Relaxed structures: SnSSe

Biaxial strain was applied to a sheet of SnSSe in its plane. Positive strain is tensile. Only the atoms relaxed in the strained cells.

A sheet of SnSSe, relaxed in PBEsol (Quantum ESPRESSO):
6
Lattice="6.4369 0 0 0 3.7256 0 0 0 16.244" pbc="T T F"
Se 4.287 1.863 6.504
S 1.081 0 6.68
Sn 3.219 0 8.123
Sn 0.001 1.863 8.123
S 5.357 0 9.566
Se 2.151 1.863 9.742

A sheet of SnSSe, +1% biaxial strain in its plane, relaxed in PBEsol (Quantum ESPRESSO):
6
Lattice="6.5013 0 0 0 3.7631 0 0 0 16.244" pbc="T T F"
Se 4.331 1.882 6.517
S 1.092 0 6.693
Sn 3.251 0 8.123
Sn 0.001 1.882 8.123
S 5.41 0 9.553
Se 2.172 1.882 9.729

A sheet of SnSSe, +2% biaxial strain in its plane, relaxed in PBEsol (Quantum ESPRESSO):
6
Lattice="6.5657 0 0 0 3.8003 0 0 0 16.244" pbc="T T F"
Se 4.374 1.9 6.529
S 1.104 0 6.707
Sn 3.284 0 8.123
Sn 0.001 1.9 8.123
S 5.464 0 9.539
Se 2.194 1.9 9.716

A sheet of SnSSe, +3% biaxial strain in its plane, relaxed in PBEsol (Quantum ESPRESSO):
6
Lattice="6.6301 0 0 0 3.8376 0 0 0 16.244" pbc="T T F"
Se 4.417 1.919 6.542
S 1.115 0 6.72
Sn 3.316 0 8.123
Sn 0.001 1.919 8.123
S 5.517 0 9.525
Se 2.215 1.919 9.703
